Relaxed structures: FePt3Ni4

In FePt3Ni4, every Pt atom was replaced by Co or Pd. Each began in the structure of FePt3Ni4, and the atoms and the lattice relaxed within its symmetry.

FePt3Ni4 (Immm), spin-polarized, relaxed in PBEsol (VASP):
{"group": "Immm", "cell": {"a": 3.613, "b": 3.739, "c": 14.704}, "sites": [["Fe", "2a", 0, 0, 0], ["Ni", "4i", 0, 0, 0.2523], ["Ni", "4j", 0, 0.5, 0.1282], ["Pt", "2c", 0, 0, 0.5], ["Pt", "4j", 0, 0.5, 0.3695]]}

FeCo3Ni4 (Immm), spin-polarized, relaxed in PBEsol (VASP):
{"group": "Immm", "cell": {"a": 3.463, "b": 3.474, "c": 13.914}, "sites": [["Co", "2c", 0, 0, 0.5], ["Co", "4j", 0, 0.5, 0.1257], ["Fe", "2a", 0, 0, 0], ["Ni", "4i", 0, 0, 0.2504], ["Ni", "4j", 0, 0.5, 0.3746]]}

FePd3Ni4 (Immm), spin-polarized, relaxed in PBEsol (VASP):
{"group": "Immm", "cell": {"a": 3.605, "b": 3.704, "c": 14.648}, "sites": [["Fe", "2a", 0, 0, 0], ["Ni", "4i", 0, 0, 0.252], ["Ni", "4j", 0, 0.5, 0.1295], ["Pd", "2c", 0, 0, 0.5], ["Pd", "4j", 0, 0.5, 0.3701]]}

FeCo3Ni4 (Immm), held on the lattice of FePt3Ni4, spin-polarized, relaxed in r2SCAN (VASP):
{"group": "Immm", "cell": {"a": 3.627, "b": 3.777, "c": 14.846}, "sites": [["Co", "2c", 0, 0, 0.5], ["Co", "4j", 0, 0.5, 0.3755], ["Fe", "2a", 0, 0, 0], ["Ni", "4i", 0, 0, 0.2494], ["Ni", "4j", 0, 0.5, 0.1308]]}

FeCo3Ni4 (Immm), held on the lattice of FePt3Ni4, spin-polarized, relaxed in PBEsol (VASP):
{"group": "Immm", "cell": {"a": 3.613, "b": 3.739, "c": 14.704}, "sites": [["Co", "2c", 0, 0, 0.5], ["Co", "4j", 0, 0.5, 0.3743], ["Fe", "2a", 0, 0, 0], ["Ni", "4i", 0, 0, 0.2502], ["Ni", "4j", 0, 0.5, 0.1254]]}
